Relaxed structures: Fe3Pt2Ni3

In Fe3Pt2Ni3, every Ni atom was replaced by Mn, Co or Pd. Each began in the structure of Fe3Pt2Ni3, and the atoms and the lattice relaxed within its symmetry.

Fe3Pt2Pd3 (P-4m2), held on the lattice of Fe3Pt2Ni3, spin-polarized, relaxed in PBE (VASP):
{"group": "P-4m2", "cell": {"a": 3.696, "c": 7.397}, "sites": [["Fe", "1b", 0.5, 0.5, 0], ["Fe", "2g", 0, 0.5, 0.7524], ["Pd", "1c", 0.5, 0.5, 0.5], ["Pd", "2g", 0, 0.5, 0.2434], ["Pt", "1a", 0, 0, 0], ["Pt", "1d", 0, 0, 0.5]]}
